Relaxed structures: HfZr2TaS8

In HfZr2TaS8, one S atom in 16 (site 3 of 4) was replaced by P, Se or Bi. All runs used one cell of 24 atoms, in which the atoms and the lattice relaxed.

HfZr2TaS8 (C2/m), relaxed in r2SCAN+D3(BJ):
{"group": "C2/m", "cell": {"a": 24.26, "b": 3.572, "c": 6.206, "beta": 104.69}, "sites": [["Hf", "2a", 0, 0, 0], ["S", "4i", 0.0612, 0, 0.7204], ["S", "4i", 0.0618, 0.5, 0.237], ["S", "4i", 0.1866, 0.5, 0.0198], ["S", "4i", 0.1868, 0, 0.5208], ["Ta", "2d", 0, 0.5, 0.5], ["Zr", "4i", 0.2498, 0, 0.2498]]}

HfZr2TaS8 (C2/m), relaxed in rVV10:
{"group": "C2/m", "cell": {"a": 24.239, "b": 3.611, "c": 6.269, "beta": 104.89}, "sites": [["Hf", "2a", 0, 0, 0], ["S", "4i", 0.0623, 0, 0.7215], ["S", "4i", 0.0628, 0.5, 0.2377], ["S", "4i", 0.1857, 0.5, 0.0188], ["S", "4i", 0.186, 0, 0.52], ["Ta", "2d", 0, 0.5, 0.5], ["Zr", "4i", 0.2498, 0, 0.2498]]}

HfZr2TaS8 (started in C2/m), relaxed in HSE06+D3(BJ):
{"group": "P-1", "cell": {"a": 3.522, "b": 6.124, "c": 11.853, "alpha": 104.79, "beta": 98.54, "gamma": 90.0}, "sites": [["Hf", "1a", 0, 0, 0], ["S", "2i", 0.064, 0.723, 0.1279], ["S", "2i", 0.1845, 0.5188, 0.3688], ["S", "2i", 0.3159, 0.9828, 0.6318], ["S", "2i", 0.4354, 0.7593, 0.8706], ["Ta", "1e", 0.5, 0.5, 0], ["Zr", "2i", 0.2497, 0.2497, 0.4994]]}

P substituting for S (site 3 of 4) in HfZr2TaS8 (C2/m), 1 in 16, relaxed in r2SCAN+D3(BJ):
24
Lattice="-0.0002 7.1475 -0.0005 1.5505 3.5741 -6.0163 -11.9438 -1.7865 0.0728" pbc="T T T"
Hf 1.545 7.147 -6.009
S -5.989 3.574 -5.875
S -5.985 7.149 -5.862
Zr -4.799 1.805 -4.47
S -9.285 3.567 -4.526
Zr -4.8 5.343 -4.47
S -9.285 7.155 -4.527
S -0.392 3.574 -4.299
S -0.369 7.147 -4.318
P -3.565 3.575 -3.096
S -3.623 7.148 -3.099
Ta 0.771 1.788 -2.999
Ta 0.765 5.359 -3.002
S -6.762 1.777 -2.84
S -6.762 5.371 -2.84
S -10.036 1.788 -1.619
S -10.046 5.361 -1.611
Zr -5.555 3.574 -1.489
Zr -5.564 7.148 -1.468
S -1.139 1.798 -1.43
S -1.139 5.348 -1.43
S -4.39 1.779 -0.096
S -4.389 5.37 -0.096
Hf -0.041 0 -0.003

P substituting for S (site 3 of 4) in HfZr2TaS8 (C2/m), 1 in 16, relaxed in rVV10:
24
Lattice="-0.0003 7.2223 -0.0006 1.5691 3.6116 -6.0748 -12.004 -1.8051 0.0948" pbc="T T T"
Hf -10.436 5.417 -5.971
S -6.023 3.612 -5.923
S -6.021 7.223 -5.911
Zr -4.822 1.825 -4.503
S -9.303 3.605 -4.548
Zr -4.823 5.399 -4.503
S -9.303 7.23 -4.549
S -0.377 7.222 -4.364
S -0.398 3.611 -4.347
P -3.571 3.612 -3.114
S -3.63 7.223 -3.12
Ta 0.779 5.416 -3.031
Ta -11.218 0.001 -2.933
S -6.805 1.795 -2.857
S -6.805 5.428 -2.858
S -10.063 1.807 -1.61
S -10.072 5.417 -1.602
Zr -5.586 3.612 -1.494
Zr -5.59 7.223 -1.471
S -1.153 1.817 -1.443
S -1.154 5.405 -1.443
S -4.406 1.799 -0.084
S -4.406 5.425 -0.085
Hf -0.037 0 -0.002

P substituting for S (site 3 of 4) in HfZr2TaS8 (C2/m), 1 in 16, relaxed in HSE06+D3(BJ):
24
Lattice="-0.0004 7.0505 -0.0001 1.5274 3.5253 -5.9355 -11.5393 -1.7619 0.1301" pbc="T T T"
Hf 1.523 7.05 -5.925
S -5.807 3.526 -5.775
S -5.799 7.052 -5.763
Zr -4.609 1.781 -4.382
S -8.894 3.513 -4.397
Zr -4.61 5.271 -4.382
S -8.894 7.063 -4.398
S -0.394 7.05 -4.263
S -0.432 3.525 -4.229
Ta 0.757 1.765 -2.956
P -3.365 3.526 -3.023
Ta 0.752 5.285 -2.958
S -3.431 7.051 -3.027
S -6.566 1.755 -2.777
S -6.567 5.297 -2.777
S -9.628 1.764 -1.534
S -9.647 5.288 -1.518
S -1.16 1.783 -1.429
Zr -5.347 3.526 -1.441
S -1.16 5.266 -1.429
Zr -5.366 7.051 -1.42
S -4.182 1.754 -0.059
S -4.182 5.298 -0.059
Hf -0.062 0 -0.005

Se substituting for S (site 3 of 4) in HfZr2TaS8 (C2/m), 1 in 16, relaxed in r2SCAN+D3(BJ):
24
Lattice="0.0001 7.1574 -0.0002 1.5571 3.5789 -6.0192 -12.1817 -1.7895 0.0238" pbc="T T T"
Hf -10.607 1.79 -5.989
Hf -10.613 5.368 -5.991
S -6.121 3.579 -5.887
S -6.138 7.157 -5.893
S -9.483 3.581 -4.569
S -9.483 7.155 -4.569
Zr -4.962 5.379 -4.52
Zr -4.963 8.936 -4.52
S -0.346 3.579 -4.328
S -0.353 7.158 -4.327
Se -3.609 3.578 -3.095
S -3.773 7.157 -3.139
Ta -11.392 3.58 -2.982
Ta -11.392 7.156 -2.982
S -6.896 1.79 -2.873
S -6.895 5.367 -2.873
S -10.253 1.79 -1.662
S -10.248 5.368 -1.663
Zr -5.737 3.579 -1.49
Zr -5.708 7.157 -1.497
S -1.115 1.786 -1.414
S -1.114 5.372 -1.414
S -4.549 1.791 -0.121
S -4.549 5.366 -0.121

Se substituting for S (site 3 of 4) in HfZr2TaS8 (C2/m), 1 in 16, relaxed in rVV10:
24
Lattice="0.0001 7.2349 -0.0002 1.5758 3.6177 -6.0802 -12.1878 -1.8089 0.0603" pbc="T T T"
Hf -10.593 1.809 -6.014
Hf -10.601 5.426 -6.015
S -6.123 3.617 -5.931
S -6.144 7.235 -5.936
S -9.454 3.62 -4.58
S -9.453 7.233 -4.58
Zr -4.956 5.437 -4.549
Zr -4.957 9.033 -4.549
S -0.355 3.618 -4.374
S -0.364 7.235 -4.374
S -3.749 7.235 -3.153
Se -3.576 3.617 -3.105
Ta -11.389 3.619 -2.977
Ta -11.388 7.233 -2.976
S -6.907 1.809 -2.884
S -6.906 5.426 -2.884
S -10.231 1.809 -1.641
S -10.226 5.426 -1.642
Zr -5.738 3.617 -1.487
Zr -5.7 7.235 -1.492
S -1.131 1.804 -1.428
S -1.131 5.431 -1.428
S -4.534 1.811 -0.102
S -4.535 5.424 -0.102

Se substituting for S (site 3 of 4) in HfZr2TaS8 (C2/m), 1 in 16, relaxed in HSE06+D3(BJ):
24
Lattice="0.0002 7.0549 0 1.5325 3.5275 -5.939 -11.7755 -1.7641 0.0786" pbc="T T T"
Hf -10.226 1.763 -5.854
Hf -10.235 5.291 -5.856
S -5.941 3.527 -5.79
S -5.961 7.055 -5.793
S -9.087 3.53 -4.44
Zr -4.778 5.301 -4.432
S -9.087 7.051 -4.439
Zr -4.778 8.808 -4.433
S -0.376 3.527 -4.28
S -0.385 7.055 -4.279
S -3.576 7.055 -3.066
Se -3.422 3.527 -3.022
Ta -11.001 3.529 -2.888
Ta -11.001 7.052 -2.888
S -6.703 1.762 -2.809
S -6.703 5.293 -2.809
S -9.848 1.763 -1.578
S -9.841 5.291 -1.578
S -1.134 1.758 -1.41
Zr -5.536 3.527 -1.441
S -1.134 5.296 -1.41
Zr -5.502 7.055 -1.446
S -4.339 1.767 -0.082
S -4.339 5.288 -0.082

Bi substituting for S (site 3 of 4) in HfZr2TaS8 (C2/m), 1 in 16, relaxed in r2SCAN+D3(BJ):
24
Lattice="-0.004 7.127 0.0022 1.5479 3.5607 -5.9953 -12.4538 -1.7748 -0.0619" pbc="T T T"
Hf -10.837 5.347 -6.031
Hf -10.865 8.911 -6.042
S -6.339 3.567 -5.949
S -6.418 7.126 -5.945
S -9.711 3.562 -4.628
Zr -5.239 5.381 -4.592
S -9.715 7.135 -4.626
Zr -5.244 8.883 -4.593
S -0.326 3.56 -4.283
S -0.316 7.122 -4.302
S -3.955 7.132 -3.186
Ta -11.615 3.571 -3.038
Bi -3.391 3.562 -3.023
Ta -11.621 7.127 -3.039
S -7.116 1.769 -2.915
S -7.117 5.367 -2.914
S -10.474 1.784 -1.727
S -10.476 5.351 -1.716
Zr -5.855 0.006 -1.537
Zr -6.019 3.57 -1.537
S -1.082 1.785 -1.412
S -1.082 5.336 -1.411
S -4.731 1.796 -0.165
S -4.74 5.343 -0.165

Bi substituting for S (site 3 of 4) in HfZr2TaS8 (C2/m), 1 in 16, relaxed in rVV10:
24
Lattice="-0.0039 7.2015 0.0021 1.5642 3.5981 -6.0523 -12.5097 -1.7936 -0.043" pbc="T T T"
Hf -10.89 1.804 -6.076
Hf -10.868 5.404 -6.062
S -6.375 3.604 -6.004
S -6.472 7.201 -6
S -9.722 3.6 -4.648
Zr -5.274 5.439 -4.636
S -9.726 7.209 -4.645
Zr -5.278 8.973 -4.636
S -0.329 3.598 -4.324
S -0.324 7.197 -4.342
S -3.96 7.205 -3.215
Ta -11.652 3.611 -3.042
Bi -3.378 3.6 -3.038
Ta -11.66 7.2 -3.044
S -7.163 1.783 -2.937
S -7.163 5.426 -2.937
S -10.495 1.803 -1.716
S -10.493 5.409 -1.705
Zr -6.066 3.607 -1.549
Zr -5.877 7.207 -1.542
S -1.093 1.801 -1.418
S -1.092 5.395 -1.417
S -4.747 1.818 -0.159
S -4.755 5.394 -0.16

Bi substituting for S (site 3 of 4) in HfZr2TaS8 (C2/m), 1 in 16, relaxed in HSE06+D3(BJ):
24
Lattice="-0.0043 7.0206 0.0039 1.5291 3.5061 -5.9035 -12.0012 -1.7476 0.0168" pbc="T T T"
Hf -10.406 5.267 -5.867
Hf -10.448 8.778 -5.88
S -6.122 3.513 -5.827
S -6.209 7.017 -5.817
S -9.269 3.506 -4.477
Zr -5.017 5.301 -4.474
S -9.274 7.031 -4.473
Zr -5.024 8.746 -4.475
S -0.347 7.015 -4.258
S -0.368 3.507 -4.227
S -3.72 7.025 -3.086
Ta -11.179 3.52 -2.919
Bi -3.204 3.506 -2.931
Ta -11.187 7.019 -2.919
S -6.891 1.735 -2.822
S -6.89 5.293 -2.821
S -10.024 1.757 -1.624
S -10.026 5.273 -1.606
Zr -5.612 0.005 -1.461
Zr -5.783 3.516 -1.459
S -1.109 1.763 -1.423
S -1.108 5.253 -1.42
S -4.484 1.773 -0.097
S -4.494 5.259 -0.096
